Relaxed structures: GaAl2PAs2

A uniaxial stress strained GaAl2PAs2 along [0001]. Positive strain is tensile. Indices refer to the conventional cell of the ordered crystal (P3m1). The atoms and the rest of the lattice relaxed, so that the only stress is the imposed one.

GaAl2PAs2 (P3m1), -1% uniaxial strain along [0001], relaxed in PBEsol (VASP):
{"group": "P3m1", "cell": {"a": 3.972, "c": 9.601}, "sites": [["Al", "1b", "1/3", "2/3", 0.3388], ["Al", "1c", "2/3", "1/3", 0.6594], ["As", "1a", 0, 0, 0.2533], ["As", "1c", "2/3", "1/3", 0.9141], ["Ga", "1a", 0, 0, 0.9996], ["P", "1b", "1/3", "2/3", 0.5849]]}

GaAl2PAs2 (P3m1), -0.5% uniaxial strain along [0001], relaxed in PBEsol (VASP):
{"group": "P3m1", "cell": {"a": 3.968, "c": 9.65}, "sites": [["Al", "1b", "1/3", "2/3", 0.3391], ["Al", "1c", "2/3", "1/3", 0.6598], ["As", "1a", 0, 0, 0.2529], ["As", "1c", "2/3", "1/3", 0.9138], ["Ga", "1a", 0, 0, 0.9999], ["P", "1b", "1/3", "2/3", 0.5845]]}

GaAl2PAs2 (P3m1), +0.5% uniaxial strain along [0001], relaxed in PBEsol (VASP):
{"group": "P3m1", "cell": {"a": 3.96, "c": 9.747}, "sites": [["Al", "1b", "1/3", "2/3", 0.3396], ["Al", "1c", "2/3", "1/3", 0.6605], ["As", "1a", 0, 0, 0.2523], ["As", "1c", "2/3", "1/3", 0.9134], ["Ga", "1a", 0, 0, 0.0005], ["P", "1b", "1/3", "2/3", 0.5838]]}

GaAl2PAs2 (P3m1), +1% uniaxial strain along [0001], relaxed in PBEsol (VASP):
{"group": "P3m1", "cell": {"a": 3.956, "c": 9.795}, "sites": [["Al", "1b", "1/3", "2/3", 0.3398], ["Al", "1c", "2/3", "1/3", 0.6608], ["As", "1a", 0, 0, 0.252], ["As", "1c", "2/3", "1/3", 0.9132], ["Ga", "1a", 0, 0, 0.0008], ["P", "1b", "1/3", "2/3", 0.5835]]}

GaAl2PAs2 (P3m1), +1% uniaxial strain along [0001], other dimensions held, relaxed in PBEsol (VASP):
{"group": "P3m1", "cell": {"a": 3.964, "c": 9.795}, "sites": [["Al", "1b", "1/3", "2/3", 0.3397], ["Al", "1c", "2/3", "1/3", 0.6607], ["As", "1a", 0, 0, 0.2521], ["As", "1c", "2/3", "1/3", 0.9132], ["Ga", "1a", 0, 0, 0.0007], ["P", "1b", "1/3", "2/3", 0.5836]]}
